Ag2AsPO6 (C2/m)

Ag2AsPO6 was modelled from Ag2VPO6 (C2/m) by replacing V by As.

How was it computed?
Structure relaxed by HSE06 in the program VASP. Also run on that structure: MS0 (VASP). Relaxed separately: r2SCAN (VASP) and the machine-learned potential PET-MAD-S 1.6.

Computing times, on virtual CPUs of a shared Intel Xeon server
Method | k-points | One run
HSE06 (VASP) | 2×2×2 | 5.3 min on 16 CPUs
r2SCAN (VASP) | 6×6×5 | 3.7 min on 8 CPUs
MS0 (VASP) | 6×6×5 | 3.4 min on 8 CPUs
PET-MAD-S 1.6 | n/a | under 1 s on 1 CPU
One run is the wall time to compute the 20-atom cell from scratch, at fixed geometry with those k-points, plus any analysis of its bands, orbitals and charges, which differs between methods. Semilocal runs correct the energies, forces and stresses of HSE06 (VASP) for a coarse k-mesh, and a single run's time leaves them out.

A machine-learned potential finds that this structure, once disturbed, distorts and gains at least 16 meV per atom. The formation energy's elemental references include orthorhombic P. MS0 is the first meta-GGA “made simple”. MS0 typically makes a semiconductor's gap 0.6 eV too narrow. The HSE06 k-mesh is coarse, which can put its gap about 0.1 eV off.

Where are the atoms?
The crystal is monoclinic, C2/m (No. 12), with a = 12.324 Å, b = 6.240 Å, c = 6.374 Å, β = 90.5°. Its sites are O 4i (0.0993, 0, 0.149), 4i (0.2753, 0, 0.343), 4i (0.6859, 0, 0.226), 4i (0.4757, 0, 0.321), 8j (0.1149, 0.196, 0.493); P 4i (0.1492, 0, 0.366); As 4i (0.3886, 0, 0.554); Ag 8j (0.3723, 0.242, 0.090). As has 6 O at 1.69 to 1.93 Å; P has 4 O at 1.51 to 1.56 Å.

What does the calculation predict?
Property | Method and value
Band gap (eV) | HSE06 gives 3.00, r2SCAN gives 1.68, MS0 gives 1.58
Formation energy (eV/atom) | HSE06 gives −1.281, r2SCAN gives −1.351
Volume per atom (Å³) | HSE06 gives 12.25, r2SCAN gives 11.99, PET-MAD-S 1.6 gives 12.06
Harmonic-mean electron mass (m_e) | r2SCAN gives 0.445

In HSE06 the gap is nearly direct.

What is known of its stability?
At 0 K, PET-MAD-S 1.6 finds it unstable, with imaginary vibration at the zone centre (down to 30i cm⁻¹).